Relaxed structures: InGaSe2

In a sheet of InGaSe2, one In atom in 8 was replaced by Zn, Hg or Pb. All runs used one cell of 32 atoms, in which the atoms and the in-plane lattice relaxed.

Zn substituting for In in a sheet of InGaSe2, 1 in 8, spin-polarized, relaxed in r2SCAN:
32
Lattice="-7.7929 10.3885 0 -7.7929 -10.3885 0 0 0 16.1288" pbc="T T F"
Se -7.786 -3.186 6.444
Se -3.903 -3.186 6.444
Se -11.711 -2.986 6.425
Se -9.731 2.134 6.419
Se -5.845 2.143 6.403
Se -1.958 2.134 6.419
Se -13.638 2.257 6.415
Se -7.771 7.403 6.425
Ga -7.754 -8.935 7.745
Ga -9.802 -3.839 7.739
Ga -7.782 1.312 7.704
Ga -3.907 1.312 7.704
Ga -11.729 1.454 7.745
Ga -9.68 6.55 7.739
Ga -5.845 6.572 7.745
Ga -5.845 -4.041 7.775
In -7.753 -1.23 8.329
In -3.936 -1.23 8.329
Zn -5.845 -6.483 8.356
In -9.772 -6.352 8.367
In -11.705 -1.08 8.387
In -9.71 4.037 8.367
In -5.845 4.029 8.378
In -7.778 9.308 8.387
Se -7.736 -7.371 9.653
Se -5.845 -2.439 9.702
Se -13.638 -2.303 9.718
Se -9.753 -2.298 9.689
Se -1.937 -2.298 9.689
Se -7.784 2.798 9.696
Se -3.905 2.798 9.696
Se -11.747 3.018 9.653

Zn substituting for In in a sheet of InGaSe2, 1 in 8, spin-polarized, relaxed in PBEsol:
32
Lattice="-7.7349 10.3556 0 -7.7349 -10.3556 0 0 0 16.1288" pbc="T T F"
Se -7.72 -3.143 6.446
Se -3.883 -3.143 6.446
Se -11.622 -2.988 6.412
Se -9.654 2.13 6.419
Se -5.801 2.136 6.413
Se -1.948 2.13 6.419
Se -13.536 2.251 6.403
Se -7.716 7.367 6.412
Ga -7.693 -8.91 7.742
Ga -9.711 -3.82 7.737
Ga -7.727 1.313 7.733
Ga -3.876 1.313 7.733
Ga -11.644 1.446 7.742
Ga -9.626 6.535 7.737
Ga -5.801 6.549 7.746
Ga -5.801 -4.06 7.805
Zn -5.801 -6.462 8.341
In -7.689 -1.227 8.334
In -3.914 -1.227 8.334
In -9.683 -6.334 8.36
In -11.615 -1.089 8.354
In -9.654 4.022 8.36
In -5.801 4.015 8.367
In -7.722 9.267 8.354
Se -7.671 -7.374 9.657
Se -5.801 -2.418 9.721
Se -13.536 -2.294 9.708
Se -9.688 -2.292 9.69
Se -1.915 -2.292 9.69
Se -7.73 2.809 9.708
Se -3.873 2.809 9.708
Se -11.666 2.982 9.657

Hg substituting for In in a sheet of InGaSe2, 1 in 8, relaxed in r2SCAN:
32
Lattice="-7.7945 10.5011 0 -7.7945 -10.5011 0 0 0 16.1288" pbc="T T F"
Se -13.64 2.015 6.319
Se -11.672 -3.149 6.436
Se -7.806 -3.09 6.432
Se -3.885 -3.09 6.432
Se -9.754 2.195 6.41
Se -5.846 2.176 6.428
Se -1.938 2.195 6.41
Se -7.814 7.352 6.436
Ga -7.738 -9.096 7.684
Ga -5.846 -3.857 7.735
Ga -11.749 1.405 7.684
Ga -7.82 1.394 7.719
Ga -3.872 1.394 7.719
Ga -5.846 6.62 7.746
Ga -9.724 -3.918 7.779
Ga -9.762 6.583 7.779
In -11.669 -1.155 8.303
In -7.814 -1.148 8.338
In -3.878 -1.148 8.338
In -7.818 9.346 8.303
In -9.663 -6.456 8.414
In -9.823 4.045 8.414
In -5.846 4.079 8.379
Hg -5.846 -6.224 8.532
Se -7.791 -7.737 9.708
Se -13.64 -2.31 9.653
Se -9.745 -2.34 9.694
Se -5.846 -2.29 9.674
Se -1.947 -2.34 9.694
Se -11.695 2.764 9.708
Se -7.795 2.892 9.693
Se -3.897 2.892 9.693

Hg substituting for In in a sheet of InGaSe2, 1 in 8, relaxed in PBEsol:
32
Lattice="-7.7341 10.4593 0 -7.7341 -10.4593 0 0 0 16.1288" pbc="T T F"
Se -13.535 2.065 6.349
Se -11.584 -3.12 6.428
Se -7.75 -3.071 6.422
Se -3.851 -3.071 6.422
Se -9.675 2.189 6.41
Se -5.801 2.166 6.428
Se -1.926 2.189 6.41
Se -7.751 7.34 6.428
Ga -7.69 -9.058 7.71
Ga -5.801 -3.866 7.73
Ga -11.645 1.402 7.71
Ga -7.757 1.384 7.735
Ga -3.844 1.384 7.735
Ga -5.801 6.596 7.749
Ga -9.654 -3.898 7.782
Ga -9.681 6.562 7.782
In -11.58 -1.153 8.302
In -7.75 -1.157 8.33
In -3.851 -1.157 8.33
In -7.755 9.307 8.302
In -9.597 -6.427 8.401
Hg -5.801 -6.264 8.434
In -9.738 4.032 8.401
In -5.801 4.058 8.369
Se -7.729 -7.678 9.718
Se -13.535 -2.308 9.663
Se -9.671 -2.335 9.702
Se -5.801 -2.31 9.673
Se -1.93 -2.335 9.702
Se -11.606 2.781 9.718
Se -7.734 2.878 9.703
Se -3.867 2.878 9.703

Pb substituting for In in a sheet of InGaSe2, 1 in 8, spin-polarized, relaxed in r2SCAN:
32
Lattice="-7.8264 10.5638 0 -7.8264 -10.5638 0 0 0 16.1288" pbc="T T F"
Se -7.912 -3.052 6.323
Se -3.828 -3.052 6.323
Se -11.723 -3.164 6.392
Se -9.813 2.203 6.427
Se -5.87 2.163 6.367
Se -1.926 2.203 6.427
Se -7.843 7.4 6.392
Se -13.696 2.424 6.704
Ga -5.87 -3.8 7.53
Ga -9.768 -3.93 7.729
Ga -7.833 1.39 7.687
Ga -3.906 1.39 7.687
Ga -9.798 6.634 7.729
Ga -5.87 6.626 7.687
Ga -7.837 -9.192 7.785
Ga -11.729 1.372 7.785
In -11.754 -1.195 8.273
In -7.856 -1.149 8.287
In -3.883 -1.149 8.287
In -5.87 4.102 8.279
In -7.812 9.368 8.273
In -9.764 -6.477 8.394
In -9.802 4.087 8.394
Pb -5.87 -6.385 8.991
Se -13.696 -2.389 9.627
Se -9.787 -2.349 9.642
Se -5.87 -2.333 9.577
Se -1.952 -2.349 9.642
Se -7.786 2.92 9.645
Se -3.954 2.92 9.645
Se -8.079 -7.901 9.877
Se -11.487 2.663 9.877

Pb substituting for In in a sheet of InGaSe2, 1 in 8, spin-polarized, relaxed in PBEsol:
32
Lattice="-7.7616 10.5232 0 -7.7616 -10.5232 0 0 0 16.1288" pbc="T T F"
Se -7.847 -3.031 6.321
Se -3.795 -3.031 6.321
Se -11.627 -3.126 6.386
Se -9.732 2.188 6.419
Se -5.821 2.154 6.363
Se -1.91 2.188 6.419
Se -7.777 7.397 6.386
Se -13.583 2.398 6.687
Ga -5.821 -3.799 7.554
Ga -9.691 -3.907 7.729
Ga -7.768 1.38 7.699
Ga -3.875 1.38 7.699
Ga -9.713 6.616 7.729
Ga -5.821 6.607 7.688
Ga -7.779 -9.158 7.801
Ga -11.625 1.365 7.801
In -11.655 -1.194 8.285
In -7.789 -1.155 8.287
In -3.854 -1.155 8.287
In -5.821 4.083 8.266
In -7.749 9.33 8.285
In -9.69 -6.448 8.363
In -9.714 4.075 8.363
Pb -5.821 -6.376 8.938
Se -13.583 -2.392 9.643
Se -5.821 -2.331 9.598
Se -7.726 2.909 9.649
Se -3.916 2.909 9.649
Se -9.704 -2.352 9.656
Se -1.938 -2.352 9.656
Se -8.023 -7.847 9.877
Se -11.381 2.677 9.877
